Magnetic moments of CuCoF3 (R-3c)

The starting structure is that of MgAgF3 (R-3c), with Mg replaced by Co, and Ag replaced by Cu.

VASP relaxed the atoms and the lattice in PBE+U, with PBE PAW potentials (F, Co, Cu), a 520 eV cutoff, Gaussian smearing of 0.05 eV, U = 3.32 eV on Co d and 5×5×5 k-points along the computed cell's own vectors. r2SCAN was run once at that geometry, with no U, from the same starting spins. The spins are collinear and spin–orbit coupling is left out, so no moment has an orbital part. An atom's moment is the part within a sphere round it, so the atoms' moments needn't add up to the cell's. In a test, such moments on V to Ni lay typically 0.2 to 0.4 μB from measured ordered moments. In a test, a search of spin orders like the one below ended with antiparallel spins for three in four known antiferromagnets, and with parallel ones for seven in eight ferromagnets.

Computing times, on virtual CPUs of a shared server
Method | k-points | Work | Runs | Total CPU time
PBE+U (VASP) | 5×5×5 | 1 cell of 10 atoms, relaxed | 5 | 5.7 h
r2SCAN (VASP) | 5×5×5 | 1 cell of 10 atoms, fixed geometry | 1 | 22 min
A total includes any relaxation, mostly from another method's geometry, and further runs for band edges, spin states, other properties or references, whose cells and meshes can differ.

The PBE+U formation energy is against the pure elements, each relaxed by the same method but with no U on Co. It includes the fitted corrections of Wang et al. (2021) that the Materials Project uses: −0.462 eV for each F and −1.638 eV for each Co. In a test on known compounds, such values lay typically 0.05 eV per atom from measured enthalpies, and over 0.18 in one case of ten. It doesn't show whether the crystal is stable against other compounds.

The crystal is trigonal, R-3c (No. 167, hexagonal axes), with a = 5.473 Å, c = 13.995 Å. These and the sites are of the conventional cell, and the computed one has 10 atoms.

Element | Site | Position | Spin moment in PBE+U (μB) | Spin moment in r2SCAN (μB)
F | 18e | 0, 0.3754, 1/4 | 0.05 | 0.06
Co | 6b | 0, 0, 0 | 2.79 | 2.75
Cu | 6a | 0, 0, 1/4 | 0.03 | 0.04

Property | Method and value
Net spin moment of the 10-atom cell | PBE+U gives 6.00 μB, r2SCAN gives 6.00 μB
Formation energy | PBE+U gives −1.811 eV/atom
Volume | PBE+U gives 12.10 Å³ per atom

In PBE+U the state given has parallel spins, and a gap at the computed k-points. Its spins started with sizes of 4 μB on Co and 1 μB on Cu. The crystal was first relaxed from a start with parallel spins, and two other patterns of signs were then tried at that geometry. The first state is the one given. The nearest other had antiparallel spins that cancel, and lay 170 meV per atom of Co above it. An order that wasn't tried may lie lower. The relaxation kept the symmetry of the atoms and their starting spins. Any distortions of under 0.02 Å were then averaged out.